Relaxed structures: PtCuAsS2

One point defect at a time was put into PtCuAsS2: S vacancy (next to 2 Cu and 2 Pt); S vacancy (next to 1 As, 2 Cu and 1 Pt). The perfect cell has 30 atoms. Its lattice was held, and the atoms relaxed.

PtCuAsS2 (Cmc21), relaxed in r2SCAN:
{"group": "Cmc2_1", "cell": {"a": 3.767, "b": 15.826, "c": 5.871}, "sites": [["As", "4a", 0, 0.2673, 0.8647], ["Cu", "4a", 0, 0.0515, 0.2682], ["Pt", "4a", 0, 0.3236, 0.2552], ["S", "4a", 0, 0.0822, 0.6435], ["S", "4a", 0, 0.383, 0.6344]]}

A neutral S vacancy (next to 2 Cu and 2 Pt) in PtCuAsS2 (Cmc21), 30-atom cell, relaxed in r2SCAN:
29
Lattice="-3.7673 0 5.8709 -7.5346 0 -5.8709 5.651 -7.9128 0" pbc="T T T"
As -3.733 -4.245 -5.114
Pt -5.632 -2.816 -4.437
Cu -1.878 -7.105 -3.948
S -7.526 -1.354 -3.825
S -3.803 -6.049 -3.697
As -1.86 -3.626 -2.168
As -5.652 -3.756 -2.143
Cu -7.518 -0.785 -1.637
Cu -3.801 -0.8 -1.612
Pt -3.74 -5.092 -1.521
Pt 0.004 -5.101 -1.498
S 1.891 -6.608 -0.854
S -1.893 -6.603 -0.846
S -5.664 -1.875 -0.845
S -9.387 -1.796 -0.772
S -1.906 -1.78 -0.8
As -3.791 -4.218 0.742
As -0.005 -4.228 0.797
Cu 1.857 -7.071 1.345
Cu -1.863 -7.105 1.353
Pt -5.644 -2.765 1.402
Pt -1.904 -2.77 1.41
S -3.769 -1.27 2.041
S -3.73 -6.022 2.127
S -7.536 -1.306 2.068
S -0.006 -6.059 2.174
As -1.905 -3.629 3.717
Cu -3.756 -1.15 4.242
Pt -0.031 -5.099 4.353

A neutral S vacancy (next to 2 Cu and 2 Pt) in PtCuAsS2 (Cmc21), 30-atom cell, relaxed in PBEsol:
29
Lattice="-3.7588 0 5.8311 -7.5175 0 -5.8311 5.6381 -7.8191 0" pbc="T T T"
As -3.723 -4.19 -5.09
Pt -5.617 -2.77 -4.414
Cu -1.872 -7.018 -3.899
S -7.507 -1.35 -3.797
S -3.796 -5.999 -3.668
As -1.855 -3.585 -2.161
As -5.641 -3.721 -2.14
Cu -7.502 -0.784 -1.626
Cu -3.794 -0.807 -1.592
Pt 0.006 -5.056 -1.496
Pt -3.727 -5.047 -1.518
S -1.888 -6.522 -0.836
S 1.886 -6.53 -0.845
S -5.654 -1.831 -0.839
S -9.361 -1.747 -0.757
S -1.904 -1.731 -0.786
As -3.783 -4.159 0.727
As -0.006 -4.173 0.782
Cu 1.854 -6.975 1.343
Cu -1.861 -7.006 1.353
Pt -5.633 -2.715 1.383
Pt -1.9 -2.722 1.392
S -3.762 -1.258 2.033
S -3.717 -5.969 2.118
S -7.519 -1.293 2.059
S -0.008 -6.012 2.161
As -1.901 -3.586 3.685
Cu -3.746 -1.144 4.224
Pt -0.038 -5.056 4.313

A neutral S vacancy (next to 1 As, 2 Cu and 1 Pt) in PtCuAsS2 (Cmc21), 30-atom cell, relaxed in r2SCAN:
29
Lattice="-3.7673 0 5.8709 -7.5346 0 -5.8709 5.651 -7.9128 0" pbc="T T T"
As -3.774 -4.245 -5.059
Cu -1.89 -7.093 -4.496
Pt -5.647 -2.82 -4.396
S -7.533 -1.327 -3.807
S -3.789 -6.084 -3.711
As -1.898 -3.747 -2.118
As -5.647 -3.492 -1.942
Cu -3.476 -0.617 -1.819
Cu -7.827 -0.639 -1.747
Pt -3.8 -5.146 -1.497
Pt 0.014 -5.142 -1.483
S -5.662 -6.604 -0.839
S -1.838 -6.64 -0.779
S 1.859 -6.646 -0.796
S -9.437 -1.866 -0.815
S -1.9 -1.867 -0.81
As -3.785 -4.249 0.787
As 0.024 -4.238 0.818
Cu -1.842 -7.103 1.441
Cu 1.864 -7.132 1.404
Pt -1.886 -2.814 1.424
Pt -5.653 -2.85 1.477
S -7.491 -1.369 2.007
S -3.806 -1.363 2.044
S -3.761 -6.086 2.159
S 0.025 -6.051 2.186
As -1.867 -3.708 3.723
Cu -3.781 -0.804 4.253
Pt 0.02 -5.123 4.391

A neutral S vacancy (next to 1 As, 2 Cu and 1 Pt) in PtCuAsS2 (Cmc21), 30-atom cell, relaxed in PBEsol:
29
Lattice="-3.7588 0 5.8311 -7.5175 0 -5.8311 5.6381 -7.8191 0" pbc="T T T"
As -3.766 -4.188 -5.036
Cu -1.886 -6.995 -4.453
Pt -5.635 -2.768 -4.371
S -7.517 -1.313 -3.777
S -3.78 -6.034 -3.681
As -1.893 -3.708 -2.12
As -5.633 -3.447 -1.918
Cu -3.466 -0.615 -1.809
Cu -7.81 -0.639 -1.726
Pt -3.787 -5.106 -1.493
Pt 0.013 -5.095 -1.479
S -1.837 -6.553 -0.763
S 1.858 -6.562 -0.786
S -5.65 -6.526 -0.827
S -9.424 -1.826 -0.799
S -1.89 -1.823 -0.802
As -3.776 -4.191 0.767
As 0.024 -4.181 0.804
Cu -1.841 -7.004 1.449
Cu 1.863 -7.036 1.403
Pt -5.639 -2.802 1.446
Pt -1.881 -2.763 1.405
S -7.474 -1.355 1.988
S -3.797 -1.349 2.035
S -3.754 -6.034 2.15
S 0.027 -6.002 2.176
As -1.863 -3.672 3.687
Cu -3.774 -0.811 4.231
Pt 0.018 -5.082 4.356
